Relaxed structures: ZrTiV4Mo6

In ZrTiV4Mo6, every V atom was replaced by Nb, Ta or W. Each began in the structure of ZrTiV4Mo6, and the atoms and the lattice relaxed within its symmetry.

ZrTiV4Mo6 (C2/m), relaxed in r2SCAN (our DFT code):
{"group": "C2/m", "cell": {"a": 9.021, "b": 6.218, "c": 6.889, "beta": 109.19}, "sites": [["Mo", "4e", 0.25, 0.25, 0], ["Mo", "8j", 0.0874, 0.2533, 0.3497], ["Ti", "2b", 0, 0.5, 0], ["V", "4i", 0.1643, 0.5, 0.6626], ["V", "4i", 0.167, 0, 0.6623], ["Zr", "2a", 0, 0, 0]]}

ZrTiV4Mo6 (C2/m), relaxed in PBEsol (our DFT code):
{"group": "C2/m", "cell": {"a": 8.858, "b": 6.176, "c": 6.877, "beta": 108.85}, "sites": [["Mo", "4e", 0.25, 0.25, 0], ["Mo", "8j", 0.0867, 0.253, 0.3471], ["Ti", "2b", 0, 0.5, 0], ["V", "4i", 0.1643, 0.5, 0.6628], ["V", "4i", 0.167, 0, 0.6623], ["Zr", "2a", 0, 0, 0]]}

ZrTiV4Mo6 (C2/m), relaxed in optPBE-vdW (VASP):
{"group": "C2/m", "cell": {"a": 9.002, "b": 6.259, "c": 6.963, "beta": 108.91}, "sites": [["Mo", "4e", 0.25, 0.25, 0], ["Mo", "8j", 0.087, 0.2535, 0.3482], ["Ti", "2b", 0, 0.5, 0], ["V", "4i", 0.1644, 0.5, 0.6633], ["V", "4i", 0.1671, 0, 0.6629], ["Zr", "2a", 0, 0, 0]]}

ZrTiV4Mo6 (C2/m), relaxed in r2SCAN+SOC (our DFT code):
{"group": "C2/m", "cell": {"a": 9.033, "b": 6.214, "c": 6.885, "beta": 109.19}, "sites": [["Mo", "4e", 0.25, 0.25, 0], ["Mo", "8j", 0.0875, 0.2533, 0.35], ["Ti", "2b", 0, 0.5, 0], ["V", "4i", 0.1642, 0.5, 0.6625], ["V", "4i", 0.1669, 0, 0.662], ["Zr", "2a", 0, 0, 0]]}

ZrTiV4Mo6 (C2/m), relaxed in HSE06 (our DFT code):
{"group": "C2/m", "cell": {"a": 9.114, "b": 6.178, "c": 6.805, "beta": 109.6}, "sites": [["Mo", "4e", 0.25, 0.25, 0], ["Mo", "8j", 0.0884, 0.2536, 0.3535], ["Ti", "2b", 0, 0.5, 0], ["V", "4i", 0.1643, 0.5, 0.6617], ["V", "4i", 0.1667, 0, 0.6616], ["Zr", "2a", 0, 0, 0]]}

ZrTiNb4Mo6 (C2/m), relaxed in PBEsol (our DFT code):
{"group": "C2/m", "cell": {"a": 9.035, "b": 6.394, "c": 7.167, "beta": 108.42}, "sites": [["Mo", "4e", 0.25, 0.25, 0], ["Mo", "8j", 0.0844, 0.2521, 0.3377], ["Nb", "4i", 0.1656, 0.5, 0.6678], ["Nb", "4i", 0.1683, 0, 0.6677], ["Ti", "2b", 0, 0.5, 0], ["Zr", "2a", 0, 0, 0]]}

ZrTiNb4Mo6 (C2/m), relaxed in optPBE-vdW (VASP):
{"group": "C2/m", "cell": {"a": 9.159, "b": 6.48, "c": 7.262, "beta": 108.42}, "sites": [["Mo", "4e", 0.25, 0.25, 0], ["Mo", "8j", 0.0845, 0.2524, 0.3381], ["Nb", "4i", 0.1656, 0.5, 0.6678], ["Nb", "4i", 0.1682, 0, 0.6677], ["Ti", "2b", 0, 0.5, 0], ["Zr", "2a", 0, 0, 0]]}

ZrTiNb4Mo6 (C2/m), relaxed in r2SCAN+SOC (our DFT code):
{"group": "C2/m", "cell": {"a": 9.099, "b": 6.441, "c": 7.241, "beta": 108.36}, "sites": [["Mo", "4e", 0.25, 0.25, 0], ["Mo", "8j", 0.0847, 0.2522, 0.3388], ["Nb", "4i", 0.1656, 0.5, 0.6679], ["Nb", "4i", 0.1684, 0, 0.6681], ["Ti", "2b", 0, 0.5, 0], ["Zr", "2a", 0, 0, 0]]}

ZrTiTa4Mo6 (C2/m), relaxed in PBEsol (our DFT code):
{"group": "C2/m", "cell": {"a": 9.039, "b": 6.39, "c": 7.178, "beta": 108.45}, "sites": [["Mo", "4e", 0.25, 0.25, 0], ["Mo", "8j", 0.0842, 0.2518, 0.3367], ["Ta", "4i", 0.1653, 0.5, 0.6668], ["Ta", "4i", 0.168, 0, 0.6665], ["Ti", "2b", 0, 0.5, 0], ["Zr", "2a", 0, 0, 0]]}

ZrTiTa4Mo6 (C2/m), relaxed in optPBE-vdW (VASP):
{"group": "C2/m", "cell": {"a": 9.162, "b": 6.477, "c": 7.275, "beta": 108.43}, "sites": [["Mo", "4e", 0.25, 0.25, 0], ["Mo", "8j", 0.0843, 0.2521, 0.337], ["Ta", "4i", 0.1654, 0.5, 0.6668], ["Ta", "4i", 0.1679, 0, 0.6665], ["Ti", "2b", 0, 0.5, 0], ["Zr", "2a", 0, 0, 0]]}

ZrTiTa4Mo6 (C2/m), relaxed in r2SCAN+SOC (our DFT code):
{"group": "C2/m", "cell": {"a": 9.107, "b": 6.435, "c": 7.232, "beta": 108.4}, "sites": [["Mo", "4e", 0.25, 0.25, 0], ["Mo", "8j", 0.0845, 0.2518, 0.3379], ["Ta", "4i", 0.1653, 0.5, 0.6666], ["Ta", "4i", 0.168, 0, 0.6665], ["Ti", "2b", 0, 0.5, 0], ["Zr", "2a", 0, 0, 0]]}

ZrTiW4Mo6 (C2/m), relaxed in PBEsol (our DFT code):
{"group": "C2/m", "cell": {"a": 8.971, "b": 6.305, "c": 7.072, "beta": 108.54}, "sites": [["Mo", "4e", 0.25, 0.25, 0], ["Mo", "8j", 0.085, 0.252, 0.3403], ["Ti", "2b", 0, 0.5, 0], ["W", "4i", 0.1649, 0.5, 0.6662], ["W", "4i", 0.168, 0, 0.6659], ["Zr", "2a", 0, 0, 0]]}

ZrTiW4Mo6 (C2/m), relaxed in optPBE-vdW (VASP):
{"group": "C2/m", "cell": {"a": 9.089, "b": 6.387, "c": 7.162, "beta": 108.54}, "sites": [["Mo", "4e", 0.25, 0.25, 0], ["Mo", "8j", 0.0852, 0.2522, 0.3407], ["Ti", "2b", 0, 0.5, 0], ["W", "4i", 0.165, 0.5, 0.6666], ["W", "4i", 0.1681, 0, 0.6661], ["Zr", "2a", 0, 0, 0]]}

ZrTiW4Mo6 (C2/m), relaxed in r2SCAN+SOC (our DFT code):
{"group": "C2/m", "cell": {"a": 9.03, "b": 6.345, "c": 7.122, "beta": 108.51}, "sites": [["Mo", "4e", 0.25, 0.25, 0], ["Mo", "8j", 0.0853, 0.252, 0.3413], ["Ti", "2b", 0, 0.5, 0], ["W", "4i", 0.1649, 0.5, 0.6659], ["W", "4i", 0.168, 0, 0.6659], ["Zr", "2a", 0, 0, 0]]}

ZrTiW4Mo6 (C2/m), relaxed in HSE06 (our DFT code):
{"group": "C2/m", "cell": {"a": 8.998, "b": 6.326, "c": 7.093, "beta": 108.56}, "sites": [["Mo", "4e", 0.25, 0.25, 0], ["Mo", "8j", 0.0854, 0.2521, 0.3416], ["Ti", "2b", 0, 0.5, 0], ["W", "4i", 0.1649, 0.5, 0.666], ["W", "4i", 0.1681, 0, 0.6663], ["Zr", "2a", 0, 0, 0]]}

ZrTiW4Mo6 (C2/m), held on the lattice of ZrTiV4Mo6, relaxed in r2SCAN (our DFT code):
{"group": "C2/m", "cell": {"a": 9.022, "b": 6.218, "c": 6.888, "beta": 109.19}, "sites": [["Mo", "4e", 0.25, 0.25, 0], ["Mo", "8j", 0.0847, 0.2521, 0.3391], ["Ti", "2b", 0, 0.5, 0], ["W", "4i", 0.1649, 0.5, 0.6663], ["W", "4i", 0.1681, 0, 0.6658], ["Zr", "2a", 0, 0, 0]]}

ZrTiW4Mo6 (C2/m), held on the lattice of ZrTiV4Mo6, relaxed in PBEsol (our DFT code):
{"group": "C2/m", "cell": {"a": 8.858, "b": 6.176, "c": 6.877, "beta": 108.85}, "sites": [["Mo", "4e", 0.25, 0.25, 0], ["Mo", "8j", 0.0845, 0.2519, 0.3381], ["Ti", "2b", 0, 0.5, 0], ["W", "4i", 0.1649, 0.5, 0.6663], ["W", "4i", 0.168, 0, 0.6658], ["Zr", "2a", 0, 0, 0]]}

ZrTiW4Mo6 (C2/m), held on the lattice of ZrTiV4Mo6, relaxed in optPBE-vdW (VASP):
{"group": "C2/m", "cell": {"a": 9.003, "b": 6.26, "c": 6.962, "beta": 108.91}, "sites": [["Mo", "4e", 0.25, 0.25, 0], ["Mo", "8j", 0.0846, 0.2522, 0.3386], ["Ti", "2b", 0, 0.5, 0], ["W", "4i", 0.1651, 0.5, 0.6667], ["W", "4i", 0.168, 0, 0.666], ["Zr", "2a", 0, 0, 0]]}

ZrTiW4Mo6 (C2/m), held on the lattice of ZrTiV4Mo6, relaxed in r2SCAN+SOC (our DFT code):
{"group": "C2/m", "cell": {"a": 9.033, "b": 6.214, "c": 6.885, "beta": 109.19}, "sites": [["Mo", "4e", 0.25, 0.25, 0], ["Mo", "8j", 0.0848, 0.2521, 0.3392], ["Ti", "2b", 0, 0.5, 0], ["W", "4i", 0.1649, 0.5, 0.6662], ["W", "4i", 0.1681, 0, 0.6658], ["Zr", "2a", 0, 0, 0]]}
